Mo4SeS (P-3m1)

This crystal was built from Bi4SeS (P-3m1; itself made from Bi2Se by substitution) by replacing Bi by Mo.

How was it computed?
rev-vdW-DF2: plane-wave DFT (Quantum ESPRESSO), gave the structure

Computing times, on virtual CPUs of a shared server
Method | k-points | One run
rev-vdW-DF2 (Quantum ESPRESSO) | 8×8×1 | 1.9 min on 4 CPUs
r2SCAN+rVV10 (VASP) | 8×8×1 | not given
One run is the wall time to compute the 12-atom cell from scratch, at fixed geometry with those k-points, plus any analysis of its bands, orbitals and charges, which differs between methods.

The cell's proportions changed by 33% as it relaxed. A machine-learned potential finds that this structure, once disturbed, distorts and gains at least 117 meV per atom. The formation energy's elemental references include the S8 molecule.

Where are the atoms?
{"space_group": "P-3m1 (No. 164)", "abc_angstrom": [3.08, 3.08, 23.614], "angles": [90, 90, 120], "sites": [["S", "2c", 0, 0, 0.3659], ["Se", "2d", 0.3333, 0.6667, 0.2122], ["Mo", "2d", 0.3333, 0.6667, 0.4647], ["Mo", "2d", 0.6667, 0.3333, 0.2973], ["Mo", "2d", 0.6667, 0.3333, 0.0423], ["Mo", "2c", 0, 0, 0.1245]]}

What is known of its stability?
In rev-vdW-DF2 it is unstable against its elements.

What does the calculation predict?
Method | Formation energy (eV/atom) | Volume per atom (Å³)
rev-vdW-DF2 | 0.070 | 16.17

It has no band gap in rev-vdW-DF2.